Relaxed structures: NbWS4

In NbWS4, every S atom was replaced by O, Se or Te. Each began in the structure of NbWS4, and the atoms and the lattice relaxed within its symmetry.

NbWS4 (P2/m), relaxed in rVV10 (our DFT code):
{"group": "P2/m", "cell": {"a": 5.751, "b": 3.317, "c": 6.43, "beta": 107.96}, "sites": [["Nb", "1e", 0.5, 0.5, 0], ["S", "2m", 0.239, 0, 0.7415], ["S", "2n", 0.2492, 0.5, 0.2552], ["W", "1a", 0, 0, 0]]}

NbWO4 (P2/m), unstable to distortion according to a learned potential, relaxed in BEEF-vdW (VASP):
{"group": "P2/m", "cell": {"a": 5.073, "b": 3.058, "c": 5.351, "beta": 109.18}, "sites": [["Nb", "1e", 0.5, 0.5, 0], ["O", "2m", 0.2672, 0, 0.7741], ["O", "2n", 0.2283, 0.5, 0.2297], ["W", "1a", 0, 0, 0]]}

NbWO4 (P2/m), unstable to distortion according to a learned potential, relaxed in r2SCAN+rVV10 (our DFT code):
{"group": "P2/m", "cell": {"a": 5.012, "b": 3.042, "c": 5.022, "beta": 110.72}, "sites": [["Nb", "1e", 0.5, 0.5, 0], ["O", "2m", 0.2614, 0, 0.7603], ["O", "2n", 0.2317, 0.5, 0.242], ["W", "1a", 0, 0, 0]]}

NbWSe4 (P2/m), unstable to distortion according to a learned potential, relaxed in BEEF-vdW (VASP):
{"group": "P2/m", "cell": {"a": 5.891, "b": 3.401, "c": 7.169, "beta": 106.16}, "sites": [["Nb", "1e", 0.5, 0.5, 0], ["Se", "2m", 0.2451, 0, 0.7512], ["Se", "2n", 0.2447, 0.5, 0.2448], ["W", "1a", 0, 0, 0]]}

NbWSe4 (P2/m), unstable to distortion according to a learned potential, relaxed in r2SCAN+rVV10 (our DFT code):
{"group": "P2/m", "cell": {"a": 5.866, "b": 3.386, "c": 6.786, "beta": 106.91}, "sites": [["Nb", "1e", 0.5, 0.5, 0], ["Se", "2m", 0.2417, 0, 0.7407], ["Se", "2n", 0.2472, 0.5, 0.255], ["W", "1a", 0, 0, 0]]}

NbWTe4 (P2/m), unstable to distortion according to a learned potential, relaxed in BEEF-vdW (VASP):
{"group": "P2/m", "cell": {"a": 6.255, "b": 3.61, "c": 7.653, "beta": 105.74}, "sites": [["Nb", "1e", 0.5, 0.5, 0], ["Te", "2m", 0.2454, 0, 0.7459], ["Te", "2n", 0.2453, 0.5, 0.2493], ["W", "1a", 0, 0, 0]]}

NbWTe4 (P2/m), unstable to distortion according to a learned potential, relaxed in r2SCAN+rVV10 (our DFT code):
{"group": "P2/m", "cell": {"a": 6.233, "b": 3.596, "c": 7.404, "beta": 106.24}, "sites": [["Nb", "1e", 0.5, 0.5, 0], ["Te", "2m", 0.2433, 0, 0.741], ["Te", "2n", 0.2465, 0.5, 0.254], ["W", "1a", 0, 0, 0]]}

NbWSe4 (P2/m), held on the lattice of NbWS4, relaxed in rVV10 (our DFT code):
{"group": "P2/m", "cell": {"a": 5.748, "b": 3.319, "c": 6.431, "beta": 107.9}, "sites": [["Nb", "1e", 0.5, 0.5, 0], ["Se", "2m", 0.2331, 0, 0.7169], ["Se", "2n", 0.2587, 0.5, 0.2799], ["W", "1a", 0, 0, 0]]}

NbWSe4 (P2/m), held on the lattice of NbWS4, relaxed in BEEF-vdW (VASP):
{"group": "P2/m", "cell": {"a": 5.709, "b": 3.292, "c": 6.788, "beta": 106.89}, "sites": [["Nb", "1e", 0.5, 0.5, 0], ["Se", "2m", 0.2369, 0, 0.7308], ["Se", "2n", 0.2544, 0.5, 0.2655], ["W", "1a", 0, 0, 0]]}

NbWSe4 (P2/m), held on the lattice of NbWS4, relaxed in r2SCAN+rVV10 (our DFT code):
{"group": "P2/m", "cell": {"a": 5.688, "b": 3.279, "c": 6.401, "beta": 107.75}, "sites": [["Nb", "1e", 0.5, 0.5, 0], ["Se", "2m", 0.2338, 0, 0.7207], ["Se", "2n", 0.2567, 0.5, 0.2755], ["W", "1a", 0, 0, 0]]}
